Relaxed structures: LiInO2

In LiInO2, every In atom was replaced by Ti or Lu. Each began in the structure of LiInO2, and the atoms and the lattice relaxed within its symmetry.

LiTiO2 (I41/amd), relaxed in PBEsol (VASP):
{"group": "I4_1/amd", "origin": 2, "cell": {"a": 4.03, "c": 8.37}, "sites": [["Li", "4a", 0, 0.25, 0.875], ["O", "8e", 0, 0.25, 0.1251], ["Ti", "4b", 0, 0.25, 0.375]]}

LiTiO2 (I41/amd), relaxed in PBE (GPAW):
{"group": "I4_1/amd", "origin": 2, "cell": {"a": 4.083, "c": 8.525}, "sites": [["Li", "4a", 0, 0.25, 0.875], ["O", "8e", 0, 0.25, 0.1268], ["Ti", "4b", 0, 0.25, 0.375]]}

LiLuO2 (I41/amd), relaxed in PBEsol (VASP):
{"group": "I4_1/amd", "origin": 2, "cell": {"a": 4.353, "c": 9.911}, "sites": [["Li", "4a", 0, 0.25, 0.875], ["Lu", "4b", 0, 0.25, 0.375], ["O", "8e", 0, 0.25, 0.149]]}

LiLuO2 (I41/amd), relaxed in PBE (GPAW):
{"group": "I4_1/amd", "origin": 2, "cell": {"a": 4.387, "c": 10.196}, "sites": [["Li", "4a", 0, 0.25, 0.875], ["Lu", "4b", 0, 0.25, 0.375], ["O", "8e", 0, 0.25, 0.152]]}

LiTiO2 (I41/amd), held on the lattice of LiInO2, spin-polarized, relaxed in PBEsol (VASP):
{"group": "I4_1/amd", "origin": 2, "cell": {"a": 4.339, "c": 9.269}, "sites": [["Li", "4a", 0, 0.25, 0.875], ["O", "8e", 0, 0.25, 0.1479], ["Ti", "4b", 0, 0.25, 0.375]]}

LiTiO2 (I41/amd), held on the lattice of LiInO2, spin-polarized, relaxed in PBE (GPAW):
{"group": "I4_1/amd", "origin": 2, "cell": {"a": 4.369, "c": 9.53}, "sites": [["Li", "4a", 0, 0.25, 0.875], ["O", "8e", 0, 0.25, 0.1517], ["Ti", "4b", 0, 0.25, 0.375]]}
